Crystal record: Al2CF2 (R-3m)

Al2CF2 was modelled from Sc2CF2 (C2/m) by replacing Sc by Al.

Structure relaxed by r2SCAN+D3(BJ) in the program VASP. Also run on that structure: G0W0@r2SCAN (VASP). Relaxed separately: rev-vdW-DF2 (VASP).

Computing times, on virtual CPUs of a shared Intel Xeon server
Method | k-points | One run
r2SCAN+D3(BJ) (VASP) | 9×9×9 | 3.1 min on 1 CPU
rev-vdW-DF2 (VASP) | 9×9×9 | 97 s on 1 CPU
r2SCAN+rVV10 (VASP) | 9×9×9 | 4.3 min on 1 CPU
TASK (VASP) | 9×9×9 | 1.9 min on 1 CPU
HSE06+D3(BJ) (VASP) | 5×5×5 | 93 s on 6 CPUs
G0W0@r2SCAN (VASP) | 5×5×5 | 4.2 min on 16 CPUs
evGW0@r2SCAN (VASP) | 5×5×5 | 14 min on 16 CPUs
RPA@r2SCAN (VASP) | n/a | 25 min on 8 CPUs
One run is the wall time to compute the 5-atom cell from scratch, at fixed geometry with those k-points, plus any analysis of its bands, orbitals and charges, which differs between methods. The RPA's time for a cell covers about twenty starts of its program, on the primitive cell and several k-meshes, which count as one run.

A machine-learned potential finds that this structure, once disturbed, distorts and gains at least 7 meV per atom. The G0W0@r2SCAN gap is rough, as its basis and k-mesh aren't fully converged. The formation energy's elemental references include diamond-cubic C.

data_Al2CF2
_symmetry_space_group_name_H-M 'R-3m'
_symmetry_Int_Tables_number 166
_cell_length_a 2.97
_cell_length_b 2.97
_cell_length_c 20.277
_cell_angle_alpha 90
_cell_angle_beta 90
_cell_angle_gamma 120
loop_
_atom_site_label
_atom_site_fract_x
_atom_site_fract_y
_atom_site_fract_z
C1 0 0 0
F1 0 0 0.225
Al1 0 0 0.3843

Al has 3 C at 2.00 and 3 F at 2.07 Å.

Band gap (eV): r2SCAN+D3(BJ) gives 1.44, G0W0@r2SCAN gives 3.11, rev-vdW-DF2 gives 0.88
Formation energy (eV/atom): r2SCAN+D3(BJ) gives −1.925, rev-vdW-DF2 gives −1.810
Volume per atom (Å³): r2SCAN+D3(BJ) gives 10.32, rev-vdW-DF2 gives 10.68
Harmonic-mean electron mass (m_e): r2SCAN+D3(BJ) gives 0.482, rev-vdW-DF2 gives 0.478

In r2SCAN+D3(BJ) the gap is direct; the valence edge is mainly C p; the conduction edge is mainly Al p, F s and Al s. The self-consistent evGW0@r2SCAN in the program VASP gives a band gap of 3.17 eV.

At 0 K, the machine-learned potential SevenNet-l3i5+D3(BJ) finds it unstable against strain. The RPA's numerical error is about 5 meV per atom in a crystal with a clear gap and 15 in one without, or at times three times that, so it doesn't resolve smaller differences. In RPA@r2SCAN (VASP), at the r2SCAN+D3(BJ) geometry, this crystal's formation energy from the elements is −1.890 eV/atom.